MoNiAl2 (P4mm)

This crystal was built from MoNiCu2 (P4mm) by replacing Cu by Al.

Method
Structure relaxed by PBEsol in our DFT code. Relaxed separately: the machine-learned potential PET-OMat-S.

Computing times, on virtual CPUs of a shared AMD EPYC server
Method | k-points | One run
PBEsol (our DFT code) | 14×14×5 | 28 s on 1 CPU
r2SCAN (our DFT code) | 14×14×5 | 44 s on 1 CPU
MS-B86bl (VASP) | 14×14×5 | not given
HSE06 (our DFT code) | 11×11×4 | 64 s on 2 CPUs
PET-OMat-S | n/a | under 1 s on 1 CPU
One run is the wall time to compute the 4-atom cell from scratch, at fixed geometry with those k-points, plus any analysis of its bands, orbitals and charges, which differs between methods.

A machine-learned potential finds that this structure, once disturbed, distorts and gains at least 25 meV per atom. The properties listed below are for a state with no moment on Ni. The plasma energy is the unscreened one, from the bands' slopes on the Fermi surface, which was sampled on a fine grid of its own, and not on the k-mesh. It is not the plasmon's energy, which is shifted by transitions between bands. Among metals that have been measured, Drude fits to optical data mostly come within 10% of such values for simple and noble metals. They are up to about 40% lower for transition metals and their compounds, and lower still for strongly correlated ones. The mean over directions is a root mean square. The product ρλ of resistivity and mean free path follows from the Fermi surface alone, which was sampled on a fine grid of its own, and not on the k-mesh. It assumes one mean free path λ for all electrons, and gives neither ρ nor λ by itself. The smaller it is, the less resistivity a thin film's or wire's surfaces add. As a guide to real films it is rough: among metals that have been measured, fits to resistivity against thickness match it for some, and are larger for most, at times tenfold. The mean over directions is a harmonic one, and can be far from the value in any one direction: here the values in the basal plane and along c differ by a factor of up to 1.8.

Structure
Tetragonal, P4mm (No. 99), with a = 2.670 Å, c = 7.796 Å
Ni 1b (1/2, 1/2, 0.246)
Al 1a (0, 0, 0.456), 1b (1/2, 1/2, 0.749)
Mo 1a (0, 0, 0.010)

Stability
At 0 K, PBEsol finds it unstable against strain.

Properties
Property | Method and value
Formation energy (eV/atom) | PBEsol gives −0.166, PET-OMat-S gives −0.172
Volume per atom (Å³) | PBEsol gives 13.90, PET-OMat-S gives 14.19
Drude plasma energy (mean over directions), in eV | PBEsol gives 4.56
Resistivity times mean free path, ρλ (mean over directions), in 10⁻¹⁶ Ω m² | PBEsol gives 11.87

It has no band gap in PBEsol, and the states at the Fermi level are mainly Mo d, Al p and Ni d. It has none in HSE06 either.